Relaxed structures: ZrWSe5

Hydrostatic pressure was applied to ZrWSe5. The atoms and the lattice relaxed at each pressure.

ZrWSe5 (I4mm), at 1.5 GPa, relaxed in PBE (GPAW):
{"group": "I4mm", "cell": {"a": 6.864, "c": 11.751}, "sites": [["Se", "2a", 0, 0, 0.006], ["Se", "8c", 0.2431, 0.2431, 0.249], ["W", "2a", 0, 0, 0.2032], ["Zr", "2a", 0, 0, 0.7951]]}

ZrWSe5 (I4mm), at 3 GPa, relaxed in PBE (GPAW):
{"group": "I4mm", "cell": {"a": 6.9, "c": 11.013}, "sites": [["Se", "2a", 0, 0, 0.0022], ["Se", "8c", 0.2424, 0.2424, 0.252], ["W", "2a", 0, 0, 0.2098], ["Zr", "2a", 0, 0, 0.7799]]}

ZrWSe5 (I4mm), at 6 GPa, relaxed in PBE (GPAW):
{"group": "I4mm", "cell": {"a": 6.726, "c": 7.906}, "sites": [["Se", "2a", 0, 0, 0.9778], ["Se", "8c", 0.2438, 0.2438, 0.7808], ["W", "2a", 0, 0, 0.2794], ["Zr", "2a", 0, 0, 0.6195]]}
